Relaxed structures: InCu7O4

Biaxial strain was applied to InCu7O4 in the (100) plane. Positive strain is tensile. Indices refer to the conventional cell of the ordered crystal (C2/m). The atoms and the rest of the lattice relaxed, so that the only stress is the imposed one.

InCu7O4 (C2/m), relaxed in PBEsol (VASP):
{"group": "C2/m", "cell": {"a": 6.309, "b": 5.919, "c": 9.128, "beta": 101.01}, "sites": [["Cu", "2a", 0, 0, 0], ["Cu", "2b", 0, 0.5, 0], ["Cu", "2d", 0, 0.5, 0.5], ["Cu", "8j", 0.216, 0.2563, 0.7781], ["In", "2c", 0, 0, 0.5], ["O", "4i", 0.2204, 0, 0.8927], ["O", "4i", 0.2251, 0.5, 0.6581]]}

InCu7O4 (C2/m), -1% biaxial strain in the (100) plane, relaxed in PBEsol (VASP):
{"group": "C2/m", "cell": {"a": 6.428, "b": 5.86, "c": 9.032, "beta": 101.16}, "sites": [["Cu", "2a", 0, 0, 0], ["Cu", "2b", 0, 0.5, 0], ["Cu", "2d", 0, 0.5, 0.5], ["Cu", "8j", 0.2184, 0.2554, 0.7778], ["In", "2c", 0, 0, 0.5], ["O", "4i", 0.2219, 0, 0.8966], ["O", "4i", 0.228, 0.5, 0.6553]]}

InCu7O4 (C2/m), -2% biaxial strain in the (100) plane, relaxed in PBEsol (VASP):
{"group": "C2/m", "cell": {"a": 6.539, "b": 5.801, "c": 8.939, "beta": 101.24}, "sites": [["Cu", "2a", 0, 0, 0], ["Cu", "2b", 0, 0.5, 0], ["Cu", "2d", 0, 0.5, 0.5], ["Cu", "8j", 0.2202, 0.2544, 0.7774], ["In", "2c", 0, 0, 0.5], ["O", "4i", 0.2235, 0, 0.9005], ["O", "4i", 0.2301, 0.5, 0.6523]]}

InCu7O4 (C2/m), -3% biaxial strain in the (100) plane, relaxed in PBEsol (VASP):
{"group": "C2/m", "cell": {"a": 6.647, "b": 5.742, "c": 8.843, "beta": 101.19}, "sites": [["Cu", "2a", 0, 0, 0], ["Cu", "2b", 0, 0.5, 0], ["Cu", "2d", 0, 0.5, 0.5], ["Cu", "8j", 0.2219, 0.2535, 0.7771], ["In", "2c", 0, 0, 0.5], ["O", "4i", 0.2253, 0, 0.9046], ["O", "4i", 0.2315, 0.5, 0.6493]]}

InCu7O4 (C2/m), -3% biaxial strain in the (100) plane, other dimensions held, relaxed in PBEsol (VASP):
{"group": "C2/m", "cell": {"a": 6.302, "b": 5.742, "c": 8.855, "beta": 100.69}, "sites": [["Cu", "2a", 0, 0, 0], ["Cu", "2b", 0, 0.5, 0], ["Cu", "2d", 0, 0.5, 0.5], ["Cu", "8j", 0.2206, 0.2543, 0.7746], ["In", "2c", 0, 0, 0.5], ["O", "4i", 0.2222, 0, 0.8965], ["O", "4i", 0.2362, 0.5, 0.6511]]}
